Relaxed structures: Pb3CdSe3Te

In Pb3CdSe3Te, every Cd atom was replaced by Zn, Sn or Hg. Each began in the structure of Pb3CdSe3Te, and the atoms and the lattice relaxed within its symmetry.

Pb3CdSe3Te (R3m), relaxed in HSE06 (our DFT code):
{"group": "R3m", "cell": {"a": 4.338, "c": 42.497}, "sites": [["Cd", "3a", 0, 0, 0.9989], ["Pb", "3a", 0, 0, 0.2545], ["Pb", "3a", 0, 0, 0.504], ["Pb", "3a", 0, 0, 0.743], ["Se", "3a", 0, 0, 0.3671], ["Se", "3a", 0, 0, 0.6303], ["Se", "3a", 0, 0, 0.879], ["Te", "3a", 0, 0, 0.1233]]}

Pb3CdSe3Te (R3m), relaxed in r2SCAN+rVV10 (our DFT code):
{"group": "R3m", "cell": {"a": 4.316, "c": 42.299}, "sites": [["Cd", "3a", 0, 0, 0.0012], ["Pb", "3a", 0, 0, 0.2572], ["Pb", "3a", 0, 0, 0.4959], ["Pb", "3a", 0, 0, 0.7454], ["Se", "3a", 0, 0, 0.1209], ["Se", "3a", 0, 0, 0.3696], ["Se", "3a", 0, 0, 0.6331], ["Te", "3a", 0, 0, 0.8767]]}

Pb3CdSe3Te (R3m), relaxed in HSEsol (our DFT code):
{"group": "R3m", "cell": {"a": 4.286, "c": 41.944}, "sites": [["Cd", "3a", 0, 0, 0.9988], ["Pb", "3a", 0, 0, 0.2546], ["Pb", "3a", 0, 0, 0.5041], ["Pb", "3a", 0, 0, 0.7428], ["Se", "3a", 0, 0, 0.3669], ["Se", "3a", 0, 0, 0.6305], ["Se", "3a", 0, 0, 0.8791], ["Te", "3a", 0, 0, 0.1232]]}

Pb3CdSe3Te (R3m), relaxed in optB88-vdW (CP2K):
{"group": "R3m", "cell": {"a": 4.403, "c": 43.093}, "sites": [["Cd", "3a", 0, 0, 0.9989], ["Pb", "3a", 0, 0, 0.2545], ["Pb", "3a", 0, 0, 0.5041], ["Pb", "3a", 0, 0, 0.743], ["Se", "3a", 0, 0, 0.3669], ["Se", "3a", 0, 0, 0.6303], ["Se", "3a", 0, 0, 0.879], ["Te", "3a", 0, 0, 0.1233]]}

Pb3ZnSe3Te (R3m), unstable to distortion according to a learned potential, relaxed in PBEsol (our DFT code):
{"group": "R3m", "cell": {"a": 4.217, "c": 41.712}, "sites": [["Pb", "3a", 0, 0, 0.2594], ["Pb", "3a", 0, 0, 0.4959], ["Pb", "3a", 0, 0, 0.7433], ["Se", "3a", 0, 0, 0.1197], ["Se", "3a", 0, 0, 0.366], ["Se", "3a", 0, 0, 0.6366], ["Te", "3a", 0, 0, 0.8777], ["Zn", "3a", 0, 0, 0.0013]]}

Pb3ZnSe3Te (R3m), unstable to distortion according to a learned potential, relaxed in r2SCAN (our DFT code):
{"group": "R3m", "cell": {"a": 4.238, "c": 44.638}, "sites": [["Pb", "3a", 0, 0, 0.2594], ["Pb", "3a", 0, 0, 0.5073], ["Pb", "3a", 0, 0, 0.7451], ["Se", "3a", 0, 0, 0.3587], ["Se", "3a", 0, 0, 0.628], ["Se", "3a", 0, 0, 0.8755], ["Te", "3a", 0, 0, 0.1191], ["Zn", "3a", 0, 0, 0.0069]]}

Pb3ZnSe3Te (R3m), unstable to distortion according to a learned potential, relaxed in r2SCAN+rVV10 (our DFT code):
{"group": "R3m", "cell": {"a": 4.232, "c": 42.564}, "sites": [["Pb", "3a", 0, 0, 0.2575], ["Pb", "3a", 0, 0, 0.4944], ["Pb", "3a", 0, 0, 0.742], ["Se", "3a", 0, 0, 0.1218], ["Se", "3a", 0, 0, 0.3688], ["Se", "3a", 0, 0, 0.6386], ["Te", "3a", 0, 0, 0.8792], ["Zn", "3a", 0, 0, 0.9977]]}

Pb3ZnSe3Te (R3m), unstable to distortion according to a learned potential, relaxed in HSEsol (our DFT code):
{"group": "R3m", "cell": {"a": 4.204, "c": 42.424}, "sites": [["Pb", "3a", 0, 0, 0.2583], ["Pb", "3a", 0, 0, 0.506], ["Pb", "3a", 0, 0, 0.7431], ["Se", "3a", 0, 0, 0.3608], ["Se", "3a", 0, 0, 0.6305], ["Se", "3a", 0, 0, 0.8776], ["Te", "3a", 0, 0, 0.1204], ["Zn", "3a", 0, 0, 0.0033]]}

Pb3SnSe3Te (R3m), relaxed in HSE06 (our DFT code):
{"group": "R3m", "cell": {"a": 4.394, "c": 43.212}, "sites": [["Pb", "3a", 0, 0, 0.2559], ["Pb", "3a", 0, 0, 0.4971], ["Pb", "3a", 0, 0, 0.7487], ["Se", "3a", 0, 0, 0.1211], ["Se", "3a", 0, 0, 0.3722], ["Se", "3a", 0, 0, 0.6281], ["Sn", "3a", 0, 0, 0.0021], ["Te", "3a", 0, 0, 0.8748]]}

Pb3SnSe3Te (R3m), relaxed in PBEsol (our DFT code):
{"group": "R3m", "cell": {"a": 4.346, "c": 42.618}, "sites": [["Pb", "3a", 0, 0, 0.252], ["Pb", "3a", 0, 0, 0.5037], ["Pb", "3a", 0, 0, 0.7445], ["Se", "3a", 0, 0, 0.371], ["Se", "3a", 0, 0, 0.6273], ["Se", "3a", 0, 0, 0.8785], ["Sn", "3a", 0, 0, 0.9984], ["Te", "3a", 0, 0, 0.1247]]}

Pb3SnSe3Te (R3m), relaxed in r2SCAN+rVV10 (our DFT code):
{"group": "R3m", "cell": {"a": 4.377, "c": 42.889}, "sites": [["Pb", "3a", 0, 0, 0.2519], ["Pb", "3a", 0, 0, 0.5036], ["Pb", "3a", 0, 0, 0.7445], ["Se", "3a", 0, 0, 0.3711], ["Se", "3a", 0, 0, 0.6273], ["Se", "3a", 0, 0, 0.8785], ["Sn", "3a", 0, 0, 0.9983], ["Te", "3a", 0, 0, 0.1247]]}

Pb3SnSe3Te (R3m), relaxed in HSEsol (our DFT code):
{"group": "R3m", "cell": {"a": 4.343, "c": 42.593}, "sites": [["Pb", "3a", 0, 0, 0.2521], ["Pb", "3a", 0, 0, 0.5037], ["Pb", "3a", 0, 0, 0.7447], ["Se", "3a", 0, 0, 0.3711], ["Se", "3a", 0, 0, 0.6271], ["Se", "3a", 0, 0, 0.8783], ["Sn", "3a", 0, 0, 0.9985], ["Te", "3a", 0, 0, 0.1246]]}

Pb3HgSe3Te (R3m), unstable to distortion according to a learned potential, relaxed in HSE06 (our DFT code):
{"group": "R3m", "cell": {"a": 4.358, "c": 42.245}, "sites": [["Hg", "3a", 0, 0, 0.0008], ["Pb", "3a", 0, 0, 0.257], ["Pb", "3a", 0, 0, 0.4958], ["Pb", "3a", 0, 0, 0.7453], ["Se", "3a", 0, 0, 0.1212], ["Se", "3a", 0, 0, 0.3705], ["Se", "3a", 0, 0, 0.6325], ["Te", "3a", 0, 0, 0.8769]]}

Pb3HgSe3Te (R3m), unstable to distortion according to a learned potential, relaxed in PBEsol (our DFT code):
{"group": "R3m", "cell": {"a": 4.316, "c": 41.642}, "sites": [["Hg", "3a", 0, 0, 0.9988], ["Pb", "3a", 0, 0, 0.2548], ["Pb", "3a", 0, 0, 0.5042], ["Pb", "3a", 0, 0, 0.7425], ["Se", "3a", 0, 0, 0.3676], ["Se", "3a", 0, 0, 0.6297], ["Se", "3a", 0, 0, 0.8791], ["Te", "3a", 0, 0, 0.1233]]}

Pb3HgSe3Te (R3m), unstable to distortion according to a learned potential, relaxed in r2SCAN (our DFT code):
{"group": "R3m", "cell": {"a": 4.369, "c": 42.256}, "sites": [["Hg", "3a", 0, 0, 0.0011], ["Pb", "3a", 0, 0, 0.2572], ["Pb", "3a", 0, 0, 0.4959], ["Pb", "3a", 0, 0, 0.7453], ["Se", "3a", 0, 0, 0.121], ["Se", "3a", 0, 0, 0.3707], ["Se", "3a", 0, 0, 0.6321], ["Te", "3a", 0, 0, 0.8767]]}

Pb3HgSe3Te (R3m), unstable to distortion according to a learned potential, relaxed in r2SCAN+rVV10 (our DFT code):
{"group": "R3m", "cell": {"a": 4.343, "c": 41.943}, "sites": [["Hg", "3a", 0, 0, 0.9988], ["Pb", "3a", 0, 0, 0.2548], ["Pb", "3a", 0, 0, 0.5042], ["Pb", "3a", 0, 0, 0.7426], ["Se", "3a", 0, 0, 0.3678], ["Se", "3a", 0, 0, 0.6294], ["Se", "3a", 0, 0, 0.8791], ["Te", "3a", 0, 0, 0.1233]]}

Pb3HgSe3Te (R3m), unstable to distortion according to a learned potential, relaxed in HSEsol (our DFT code):
{"group": "R3m", "cell": {"a": 4.306, "c": 41.674}, "sites": [["Hg", "3a", 0, 0, 0.9991], ["Pb", "3a", 0, 0, 0.2549], ["Pb", "3a", 0, 0, 0.5043], ["Pb", "3a", 0, 0, 0.7428], ["Se", "3a", 0, 0, 0.3673], ["Se", "3a", 0, 0, 0.6298], ["Se", "3a", 0, 0, 0.879], ["Te", "3a", 0, 0, 0.123]]}

Pb3HgSe3Te (R3m), unstable to distortion according to a learned potential, relaxed in optB88-vdW (CP2K):
{"group": "R3m", "cell": {"a": 4.433, "c": 42.858}, "sites": [["Hg", "3a", 0, 0, 0.9984], ["Pb", "3a", 0, 0, 0.2542], ["Pb", "3a", 0, 0, 0.5039], ["Pb", "3a", 0, 0, 0.7427], ["Se", "3a", 0, 0, 0.3683], ["Se", "3a", 0, 0, 0.6295], ["Se", "3a", 0, 0, 0.8792], ["Te", "3a", 0, 0, 0.1238]]}

Pb3ZnSe3Te (R3m), held on the lattice of Pb3CdSe3Te, relaxed in HSE06 (our DFT code):
{"group": "R3m", "cell": {"a": 4.338, "c": 42.496}, "sites": [["Pb", "3a", 0, 0, 0.2589], ["Pb", "3a", 0, 0, 0.5068], ["Pb", "3a", 0, 0, 0.7441], ["Se", "3a", 0, 0, 0.36], ["Se", "3a", 0, 0, 0.629], ["Se", "3a", 0, 0, 0.8765], ["Te", "3a", 0, 0, 0.1198], ["Zn", "3a", 0, 0, 0.005]]}

Pb3ZnSe3Te (R3m), held on the lattice of Pb3CdSe3Te, relaxed in PBEsol (our DFT code) (doubtful: the cell's symmetry or starting geometry may have kept it from a lower structure):
{"group": "R3m", "cell": {"a": 4.293, "c": 41.931}, "sites": [["Pb", "3a", 0, 0, 0.2567], ["Pb", "3a", 0, 0, 0.5043], ["Pb", "3a", 0, 0, 0.7409], ["Se", "3a", 0, 0, 0.3633], ["Se", "3a", 0, 0, 0.6336], ["Se", "3a", 0, 0, 0.88], ["Te", "3a", 0, 0, 0.1222], ["Zn", "3a", 0, 0, 0.9991]]}

Pb3ZnSe3Te (R3m), held on the lattice of Pb3CdSe3Te, relaxed in r2SCAN (our DFT code):
{"group": "R3m", "cell": {"a": 4.341, "c": 42.565}, "sites": [["Pb", "3a", 0, 0, 0.2589], ["Pb", "3a", 0, 0, 0.5067], ["Pb", "3a", 0, 0, 0.7439], ["Se", "3a", 0, 0, 0.3599], ["Se", "3a", 0, 0, 0.6291], ["Se", "3a", 0, 0, 0.8766], ["Te", "3a", 0, 0, 0.1198], ["Zn", "3a", 0, 0, 0.0051]]}

Pb3ZnSe3Te (R3m), held on the lattice of Pb3CdSe3Te, relaxed in r2SCAN+rVV10 (our DFT code):
{"group": "R3m", "cell": {"a": 4.316, "c": 42.299}, "sites": [["Pb", "3a", 0, 0, 0.2568], ["Pb", "3a", 0, 0, 0.4938], ["Pb", "3a", 0, 0, 0.7415], ["Se", "3a", 0, 0, 0.1226], ["Se", "3a", 0, 0, 0.3698], ["Se", "3a", 0, 0, 0.6394], ["Te", "3a", 0, 0, 0.8797], ["Zn", "3a", 0, 0, 0.9963]]}

Pb3ZnSe3Te (R3m), held on the lattice of Pb3CdSe3Te, relaxed in HSEsol (our DFT code):
{"group": "R3m", "cell": {"a": 4.286, "c": 41.945}, "sites": [["Pb", "3a", 0, 0, 0.2585], ["Pb", "3a", 0, 0, 0.5063], ["Pb", "3a", 0, 0, 0.7433], ["Se", "3a", 0, 0, 0.3605], ["Se", "3a", 0, 0, 0.63], ["Se", "3a", 0, 0, 0.8773], ["Te", "3a", 0, 0, 0.1202], ["Zn", "3a", 0, 0, 0.0039]]}
